Relaxed structures: TiMoS2Se2

One point defect at a time was put into TiMoS2Se2: S vacancy (site 2 of 4); Ti-on-Mo antisite (next to 5 S and 1 Se). The perfect cell has 24 atoms. Its lattice was held, and the atoms relaxed.

TiMoS2Se2 (Pm), relaxed in r2SCAN+rVV10:
{"group": "Pm", "cell": {"a": 5.738, "b": 3.316, "c": 12.649, "beta": 90.64}, "sites": [["Mo", "1a", 0.1633, 0, 0.7523], ["Mo", "1b", 0.6565, 0.5, 0.7525], ["S", "1a", 0.8301, 0, 0.8699], ["S", "1b", 0.3241, 0.5, 0.6331], ["S", "1b", 0.3288, 0.5, 0.8728], ["S", "1b", 0.6759, 0.5, 0.3685], ["Se", "1a", 0.1699, 0, 0.1228], ["Se", "1a", 0.1768, 0, 0.3822], ["Se", "1a", 0.8228, 0, 0.6203], ["Se", "1b", 0.6714, 0.5, 0.1196], ["Ti", "1a", 0.8375, 0, 0.2542], ["Ti", "1b", 0.3429, 0.5, 0.2518]]}

TiMoS2Se2 (Pm), relaxed in rVV10:
{"group": "Pm", "cell": {"a": 5.81, "b": 3.358, "c": 12.643, "beta": 90.82}, "sites": [["Mo", "1a", 0.1627, 0, 0.7525], ["Mo", "1b", 0.6555, 0.5, 0.7527], ["S", "1a", 0.8302, 0, 0.8714], ["S", "1b", 0.3224, 0.5, 0.6316], ["S", "1b", 0.3288, 0.5, 0.8746], ["S", "1b", 0.6771, 0.5, 0.3702], ["Se", "1a", 0.1682, 0, 0.1205], ["Se", "1a", 0.1802, 0, 0.3841], ["Se", "1a", 0.8211, 0, 0.6178], ["Se", "1b", 0.6717, 0.5, 0.1179], ["Ti", "1a", 0.8383, 0, 0.2567], ["Ti", "1b", 0.3438, 0.5, 0.2502]]}

A neutral S vacancy (site 2 of 4) in TiMoS2Se2 (Pm), 24-atom cell, relaxed in r2SCAN+rVV10:
23
Lattice="-5.738 3.3155 -0.0312 5.738 3.3155 0.0312 -0.0728 -3.3155 -12.6491" pbc="T T T"
Se 1.825 -1.655 -11.135
Se -1.036 0 -11.105
Se 4.7 0 -11.079
Se 1.825 1.655 -11.135
Ti -2.019 1.658 -9.474
Ti 0.882 0 -9.434
Ti 3.719 1.658 -9.442
Ti 0.882 3.316 -9.447
S -3.923 1.655 -8.016
S 1.815 1.66 -7.985
Se -1.056 0 -7.823
Se -1.053 3.316 -7.829
Se 1.021 0 -4.8
S -1.907 1.691 -4.656
Se 0.982 3.316 -4.713
S 3.831 1.625 -4.625
Mo -0.961 0 -3.151
Mo -3.78 1.663 -3.14
Mo 1.958 1.652 -3.109
Mo -0.971 3.316 -3.124
S -4.79 3.316 -1.688
S -1.892 1.643 -1.63
S -1.892 4.988 -1.63

A neutral S vacancy (site 2 of 4) in TiMoS2Se2 (Pm), 24-atom cell, relaxed in rVV10:
23
Lattice="-5.8102 3.3583 -0.0404 5.8102 3.3583 0.0404 -0.094 -3.3583 -12.6431" pbc="T T T"
Se 1.829 -1.676 -11.151
Se 1.829 1.676 -11.151
Se -1.055 0 -11.132
Se 4.753 0 -11.096
Ti -2.062 1.679 -9.489
Ti 0.877 0 -9.398
Ti 3.748 1.679 -9.449
Ti 0.877 3.358 -9.414
S -3.987 1.676 -7.998
S 1.823 1.682 -7.957
Se -1.097 0 -7.796
Se -1.094 3.358 -7.804
Se 1.03 0 -4.827
S -1.931 1.711 -4.674
Se 0.994 3.358 -4.738
S 3.879 1.647 -4.634
Mo -0.978 0 -3.147
Mo -3.83 1.685 -3.14
Mo 1.98 1.674 -3.1
Mo -0.987 3.358 -3.119
S -4.856 3.358 -1.673
S -1.921 1.665 -1.606
S -1.921 5.052 -1.606

A neutral Ti-on-Mo antisite (next to 5 S and 1 Se) in TiMoS2Se2 (Pm), 24-atom cell, relaxed in r2SCAN+rVV10:
24
Lattice="-5.738 3.3155 -0.0312 5.738 3.3155 0.0312 -0.0728 -3.3155 -12.6491" pbc="T T T"
Se 1.81 -1.66 -11.137
Se -1.052 0 -11.114
Se 4.688 0 -11.075
Se 1.81 1.66 -11.137
Ti -2.034 1.658 -9.48
Ti 0.864 0 -9.442
Ti 3.704 1.658 -9.449
Ti 0.864 3.316 -9.437
S -3.939 1.659 -8.021
S 1.799 1.656 -7.989
Se -1.071 0 -7.832
Se -1.075 3.316 -7.825
Se 1.012 0 -4.777
Se 0.999 3.316 -4.778
S 3.865 1.648 -4.6
S -1.873 1.668 -4.631
Ti -0.949 0 -3.113
Mo -3.759 1.66 -3.141
Mo 1.979 1.655 -3.11
Mo -0.965 3.316 -3.124
S -4.743 3.316 -1.693
S -1.891 1.671 -1.619
S 0.974 3.316 -1.647
S -1.891 4.96 -1.619

A neutral Ti-on-Mo antisite (next to 5 S and 1 Se) in TiMoS2Se2 (Pm), 24-atom cell, relaxed in rVV10:
24
Lattice="-5.8102 3.3583 -0.0404 5.8102 3.3583 0.0404 -0.094 -3.3583 -12.6431" pbc="T T T"
Se 1.814 -1.68 -11.151
Se 1.814 1.68 -11.151
Se -1.071 0 -11.136
Se 4.739 0 -11.092
Ti -2.081 1.679 -9.501
Ti 3.729 1.679 -9.461
Ti 0.855 0 -9.393
Ti 0.855 3.358 -9.399
S -4.005 1.679 -8
S 1.806 1.679 -7.96
Se -1.115 0 -7.801
Se -1.117 3.358 -7.798
Se 1.021 0 -4.807
Se 1.013 3.358 -4.81
S -1.894 1.685 -4.651
S 3.916 1.673 -4.611
Ti -0.962 0 -3.112
Mo -3.808 1.682 -3.145
Mo 2.002 1.676 -3.105
Mo -0.977 3.358 -3.123
S -4.811 3.358 -1.682
S -1.916 1.689 -1.6
S 0.984 3.358 -1.627
S -1.916 5.028 -1.6
